Relaxed structures: EuZnSbF

The outermost plane of Sb on both faces of a (100) film of EuZnSbF was replaced by P, As or Bi. The film has 16 atoms in its cell. They relaxed, at the in-plane lattice that an earlier step gave it.

A (100) film of EuZnSbF, about 8 Å thick, spin-polarized, relaxed in PBEsol:
16
Lattice="4.233 0 0 0 9.0766 0 0 0 19.3538" pbc="T T F"
Sb 0 1.726 6.24
Zn 2.116 0.334 6.711
F 2.116 4.645 6.701
Eu 0 5.658 6.799
Zn 0 0.165 8.484
Sb 2.116 7.465 8.546
Eu 2.116 3.059 8.622
F 0 4.44 8.768
F 2.116 4.636 10.586
Eu 0 6.018 10.732
Sb 0 1.612 10.808
Zn 2.116 8.911 10.869
Eu 2.116 3.419 12.555
Zn 0 8.743 12.643
F 0 4.432 12.653
Sb 2.116 7.35 13.114

A (100) film of EuZnSbF, about 8 Å thick, with P for the outermost Sb, spin-polarized, relaxed in PBEsol:
16
Lattice="4.233 0 0 0 9.0766 0 0 0 19.8711" pbc="T T F"
Zn 2.116 0.614 6.975
F 2.116 4.442 6.965
Eu 0 5.392 7.039
P 0 1.718 7.066
Sb 2.116 7.491 8.567
Zn 0 0.155 8.905
Eu 2.116 2.971 9.008
F 0 4.411 9.097
F 2.116 4.666 10.774
Eu 0 6.105 10.863
Zn 2.116 8.922 10.966
Sb 0 1.586 11.304
Eu 2.116 3.685 12.833
P 2.116 7.359 12.805
F 0 4.634 12.906
Zn 0 8.462 12.896

A (100) film of EuZnSbF, about 8 Å thick, with As for the outermost Sb, spin-polarized, relaxed in PBEsol:
16
Lattice="4.233 0 0 0 9.0766 0 0 0 19.8711" pbc="T T F"
As 0 1.747 6.885
Zn 2.116 0.519 6.961
F 2.116 4.496 6.968
Eu 0 5.463 7.038
Sb 2.116 7.48 8.635
Zn 0 0.163 8.857
Eu 2.116 2.993 8.979
F 0 4.416 9.076
F 2.116 4.661 10.795
Eu 0 6.083 10.892
Zn 2.116 8.913 11.014
Sb 0 1.596 11.236
Eu 2.116 3.614 12.833
F 0 4.581 12.903
Zn 0 8.557 12.91
As 2.116 7.33 12.987

A (100) film of EuZnSbF, about 8 Å thick, with Bi for the outermost Sb, spin-polarized, relaxed in PBEsol:
16
Lattice="4.233 0 0 0 9.0766 0 0 0 19.8711" pbc="T T F"
Bi 0 1.594 6.273
F 2.116 4.775 6.905
Zn 2.116 0.17 6.999
Eu 0 5.875 7.088
Zn 0 0.129 8.674
Eu 2.116 3.13 8.768
F 0 4.463 8.951
Sb 2.116 7.437 8.966
Sb 0 1.639 10.906
F 2.116 4.614 10.92
Eu 0 5.947 11.104
Zn 2.116 8.947 11.197
Eu 2.116 3.202 12.784
Zn 0 8.906 12.872
F 0 4.302 12.966
Bi 2.116 7.482 13.598
